AlPbTe (R-3m)

AlPbTe was derived from GaPbTe (R-3m; itself made from GaGeTe by substitution) by replacing Ga by Al.

VASP relaxed the cell in rev-vdW-DF2, with PBE PAW potentials (Al, Te, Pb_d), a 450 eV cutoff, Gaussian smearing of 0.1 eV.

Computing times, on virtual CPUs of a shared server
Method | k-points | One run
rev-vdW-DF2 (VASP) | 10×10×10 | 3.8 min on 4 CPUs
One run is the wall time to compute the 6-atom cell from scratch, at fixed geometry with those k-points, plus any analysis of its bands, orbitals and charges, which differs between methods.

A machine-learned potential finds that this structure, once disturbed, distorts and gains at least 94 meV per atom. The density of states is a broadened average over interpolated bands, and can be 20% or more from the value at the Fermi level itself.

The crystal is trigonal (R-3m). Its primitive cell in extended XYZ format, in Å:
6
Lattice="-1.9772 3.4246 0 1.9772 3.4246 0 -1.9772 -1.1415 -14.3298" pbc="T T T"
Al 0 2.283 -4.126
Al -1.977 3.425 -10.204
Te 0 2.283 -8.831
Te -1.977 3.425 -5.499
Pb 0 2.283 -1.238
Pb -1.977 3.425 -13.092

Property | rev-vdW-DF2
Formation energy (eV/atom) | −0.037
Volume per atom (Å³) | 32.34
Density of states at E_F (states/eV per atom) | 0.55

It has no band gap in rev-vdW-DF2.

At 0 K, local-orbital LDA in the program SIESTA finds a vibration that is very soft or unstable.